Relaxed structures: MgTa2O6

In MgTa2O6, one O atom in 24 (site 2 of 2) was replaced by P, S or Se. All runs used one cell of 36 atoms, in which the atoms and the lattice relaxed.

P substituting for O (site 2 of 2) in MgTa2O6 (P42/mnm), 1 in 24, spin-polarized, relaxed in HSE06:
36
Lattice="-4.7125 4.738 -0.0125 -4.8291 -4.8556 0.0273 4.7569 0.0201 9.2921" pbc="T T T"
Mg -9.44 -0.071 0.022
O -6.261 -1.616 0.051
Ta -2.338 -2.167 1.392
Ta -2.273 2.173 1.543
O -3.781 -0.865 1.562
O -1.064 0.747 1.586
O -3.795 3.65 1.598
O -5.754 0.997 1.68
O -6.138 -1.537 2.944
O -3.359 1.397 3.006
P -3.665 -3.288 3.081
O -1.59 -1.452 3.052
Ta -4.85 -0.008 3.09
Ta 0.042 -0.467 3.156
O -5.681 0.843 4.64
Mg -2.307 2.218 4.621
O 0.899 -1.073 4.728
O -3.88 -0.857 4.657
O -0.947 0.679 4.697
Mg -2.326 -2.283 4.818
Ta -4.812 -0.147 6.222
Ta 0.005 0.092 6.245
O -1.349 3.293 6.208
O -3.35 1.339 6.279
O 1.414 1.441 6.34
O -1.406 -1.458 6.406
O -1.015 -3.866 7.649
O -3.807 -1.013 7.648
Ta -2.453 2.345 7.633
O 0.957 -0.962 7.655
O -0.963 0.929 7.661
Ta -2.365 -2.421 7.786
O -1.405 3.273 9.106
O 1.477 -3.228 9.226
Mg -0.049 0.022 9.293
O 1.508 1.508 9.269

P substituting for O (site 2 of 2) in MgTa2O6 (P42/mnm), 1 in 24, spin-polarized, relaxed in PBEsol:
36
Lattice="-4.7061 4.7399 -0.0151 -4.813 -4.8481 0.0277 4.7479 0.0124 9.2875" pbc="T T T"
Mg -9.418 -0.058 0.021
O -6.233 -1.61 0.056
Ta -2.305 -2.166 1.397
Ta -2.272 2.176 1.536
O -3.758 -0.844 1.563
O -1.077 0.727 1.594
O -3.78 3.655 1.583
O -5.754 1 1.681
O -6.108 -1.547 2.94
P -3.699 -3.256 3.042
O -3.366 1.414 3.012
O -1.579 -1.461 3.073
Ta -4.815 -0.011 3.091
Ta 0.057 -0.468 3.161
O -3.853 -0.86 4.644
O -5.686 0.84 4.638
Mg -2.289 2.227 4.615
O 0.925 -1.063 4.742
O -0.95 0.674 4.683
Mg -2.324 -2.301 4.816
Ta -4.804 -0.131 6.214
Ta -0.005 0.079 6.242
O -1.34 3.283 6.199
O -3.348 1.342 6.262
O 1.41 1.442 6.327
O -1.391 -1.46 6.402
O -1.011 -3.867 7.649
O -3.79 -1.007 7.643
Ta -2.447 2.346 7.633
O 0.958 -0.958 7.658
O -0.967 0.927 7.664
Ta -2.373 -2.421 7.782
O -1.39 3.281 9.088
O 1.474 -3.236 9.225
Mg -0.055 0.01 9.289
O 1.487 1.498 9.258

P substituting for O (site 2 of 2) in MgTa2O6 (P42/mnm), 1 in 24, spin-polarized, relaxed in r2SCAN:
36
Lattice="-4.7132 4.7409 -0.0143 -4.8221 -4.8509 0.0255 4.7573 0.0162 9.3028" pbc="T T T"
Mg -9.438 -0.07 0.015
O -6.246 -1.607 0.051
Ta -2.33 -2.159 1.398
Ta -2.273 2.171 1.541
O -3.775 -0.853 1.561
O -1.071 0.736 1.581
O -3.795 3.65 1.584
O -5.751 1.002 1.674
O -6.133 -1.536 2.951
O -3.362 1.408 3.015
P -3.669 -3.285 3.067
O -1.585 -1.452 3.068
Ta -4.846 0.001 3.095
Ta 0.057 -0.478 3.161
O -5.684 0.853 4.644
Mg -2.298 2.225 4.625
O 0.915 -1.075 4.742
O -3.868 -0.859 4.657
O -0.949 0.681 4.699
Mg -2.326 -2.286 4.823
Ta -4.803 -0.144 6.226
O -1.346 3.291 6.208
Ta 0.001 0.094 6.252
O -3.347 1.344 6.275
O 1.418 1.445 6.337
O -1.397 -1.458 6.407
Ta -2.456 2.348 7.645
O -1.008 -3.867 7.663
O -3.798 -1.008 7.658
O 0.96 -0.957 7.671
O -0.963 0.93 7.674
Ta -2.358 -2.42 7.793
O -1.396 3.279 9.11
O 1.473 -3.234 9.236
Mg -0.051 0.022 9.303
O 1.5 1.501 9.276

S substituting for O (site 2 of 2) in MgTa2O6 (P42/mnm), 1 in 24, relaxed in HSE06:
36
Lattice="-4.705 4.705 0 -4.8634 -4.8634 0.026 4.7591 0.0541 9.2423" pbc="T T T"
Mg -4.817 -4.817 0.034
O -6.313 -1.608 0.062
Ta -2.312 -2.312 1.387
O -3.773 -0.954 1.603
O -1.064 0.832 1.636
O -5.659 0.933 1.603
Ta -2.42 2.285 1.572
O -3.873 3.641 1.636
O -6.214 -1.509 2.954
O -1.54 -1.54 3.027
O -3.35 1.355 3.01
S -3.45 -3.45 3.127
Ta -0.191 -0.191 3.109
Ta -4.819 -0.114 3.064
O -3.885 -0.924 4.647
O -5.629 0.82 4.647
Mg -2.402 2.303 4.599
O 0.771 -1.005 4.676
O -1.005 0.771 4.676
Mg -2.296 -2.296 4.793
Ta -4.842 -0.137 6.188
Ta 0.067 0.067 6.193
O -1.387 3.318 6.203
O -3.37 1.335 6.277
O 1.434 1.434 6.297
O -1.433 -1.433 6.383
O -1.035 -3.849 7.629
O -3.849 -1.035 7.629
O 0.946 -0.956 7.624
O -0.956 0.946 7.624
Ta -2.403 2.302 7.596
Ta -2.384 -2.384 7.76
O -1.429 3.276 9.126
Mg 0 0 9.243
O -3.237 1.468 9.211
O 1.522 1.522 9.239

S substituting for O (site 2 of 2) in MgTa2O6 (P42/mnm), 1 in 24, relaxed in PBEsol:
36
Lattice="-4.7083 4.7083 0 -4.8554 -4.8554 0.0257 4.757 0.0487 9.2377" pbc="T T T"
Mg -4.802 -4.802 0.037
O -6.302 -1.594 0.069
Ta -2.289 -2.289 1.383
O -3.762 -0.947 1.602
O -1.078 0.824 1.634
O -5.655 0.946 1.602
Ta -2.41 2.298 1.569
O -3.884 3.631 1.634
O -6.209 -1.501 2.946
O -1.545 -1.545 3.04
O -3.353 1.356 3.016
S -3.447 -3.447 3.103
Ta -0.187 -0.187 3.114
Ta -4.797 -0.089 3.066
O -3.878 -0.93 4.642
O -5.639 0.831 4.642
Mg -2.391 2.317 4.593
O 0.777 -1.012 4.676
O -1.012 0.777 4.676
Mg -2.301 -2.301 4.799
Ta -4.839 -0.13 6.183
Ta 0.053 0.053 6.192
O -1.391 3.317 6.195
O -3.374 1.334 6.263
O 1.432 1.432 6.291
O -1.425 -1.425 6.386
O -1.029 -3.844 7.626
O -3.844 -1.029 7.626
O 0.946 -0.959 7.626
O -0.959 0.946 7.626
Ta -2.406 2.302 7.593
Ta -2.395 -2.395 7.759
O -1.418 3.29 9.102
Mg -0.006 -0.006 9.24
O -3.24 1.469 9.212
O 1.511 1.511 9.227

S substituting for O (site 2 of 2) in MgTa2O6 (P42/mnm), 1 in 24, relaxed in r2SCAN:
36
Lattice="-4.7073 4.7073 0 -4.861 -4.861 0.0254 4.7596 0.0523 9.2513" pbc="T T T"
Mg -4.815 -4.815 0.035
O -6.304 -1.597 0.065
Ta -2.303 -2.303 1.388
O -3.769 -0.947 1.6
O -1.072 0.825 1.632
O -5.654 0.939 1.6
Ta -2.427 2.28 1.574
O -3.882 3.636 1.632
O -6.215 -1.507 2.96
O -1.543 -1.543 3.039
O -3.351 1.357 3.021
S -3.451 -3.451 3.116
Ta -0.189 -0.189 3.116
Ta -4.817 -0.11 3.068
Mg -2.399 2.309 4.604
O 0.777 -1.01 4.682
O -3.879 -0.928 4.652
O -5.635 0.828 4.652
O -1.01 0.777 4.682
Mg -2.301 -2.301 4.8
Ta -4.843 -0.136 6.194
Ta 0.07 0.07 6.2
O -1.39 3.318 6.203
O -3.37 1.337 6.273
O 1.438 1.438 6.294
O -1.429 -1.429 6.385
O -1.031 -3.847 7.641
O -3.847 -1.031 7.641
O 0.946 -0.955 7.637
O -0.955 0.946 7.637
Ta -2.408 2.3 7.605
Ta -2.376 -2.376 7.771
O -1.423 3.285 9.128
O -3.243 1.465 9.221
O 1.517 1.517 9.244
Mg -0.001 -0.001 9.252
